Crystal record: Y3NiC4 (Immm)

The starting structure is that of Sc3IrC4 (C2/m), with Ir replaced by Ni, and Sc replaced by Y.

VASP relaxed the atoms and the lattice in PBE, with PBE PAW potentials (C, Ni_pv, Y_sv), a 520 eV cutoff, Gaussian smearing of 0.1 eV and 5×5×5 k-points along the computed cell's own vectors. The spins are collinear and spin–orbit coupling is left out, so no moment has an orbital part. An atom's moment is the part within a sphere round it, so the atoms' moments needn't add up to the cell's.

Computing times, on virtual CPUs of a shared server
Method | k-points | Work | Runs | Total CPU time
PBE (VASP) | 5×5×5 | 1 cell of 16 atoms, relaxed | 4 | 2 h
A total includes any relaxation, mostly from another method's geometry, and further runs for band edges, spin states, other properties or references, whose cells and meshes can differ.

The PBE formation energy is against the pure elements, each relaxed by the same method, and has no fitted corrections. In a test on known compounds, such values lay typically 0.05 eV per atom from measured enthalpies, and over 0.18 in one case of ten. It doesn't show whether the crystal is stable against other compounds.

The crystal is orthorhombic (Immm). Its 16-atom cell in extended XYZ format, in Å:
16
Lattice="2.9461 -6.3762 0.0985 2.9461 6.3762 0.0985 -1.3062 0 5.749" pbc="T T T"
C 2.214 1.554 5.405
C 2.214 -1.554 5.405
C 2.372 1.554 0.541
C 2.372 -1.554 0.541
C 1.719 4.822 3.416
C 2.867 -4.822 2.53
C 1.719 -4.822 3.416
C 2.867 4.822 2.53
Ni 1.147 0 1.487
Ni 3.44 0 4.46
Y 0.493 0 4.361
Y 2.293 2.355 2.973
Y 2.946 4.021 0.099
Y 2.293 -2.355 2.973
Y 4.093 0 1.585
Y 2.946 -4.021 0.099

Spin moments in μB, in the same order of atoms:
PBE: 0.00 0.00 0.00 0.00 0.00 0.00 0.00 0.00 0.00 0.00 0.00 0.00 0.00 0.00 0.00 0.00

Net spin moment of the 16-atom cell: PBE gives 0.00 μB
Formation energy: PBE gives −0.245 eV/atom
Volume: PBE gives 13.60 Å³ per atom

In PBE the state given has no atom with a moment of 0.1 μB or more, and no gap or one of under 0.1 eV. Its spins started with sizes of 1.5 μB on Ni. The crystal was first relaxed from a start with parallel spins, and one other pattern of signs was then tried at that geometry. That ended with much the same moments as the first. An order that wasn't tried may lie lower. The relaxation kept the symmetry of the atoms and their starting spins. Any distortions of under 0.02 Å were then averaged out. The crystal started in the space group C2/m and ended in Immm.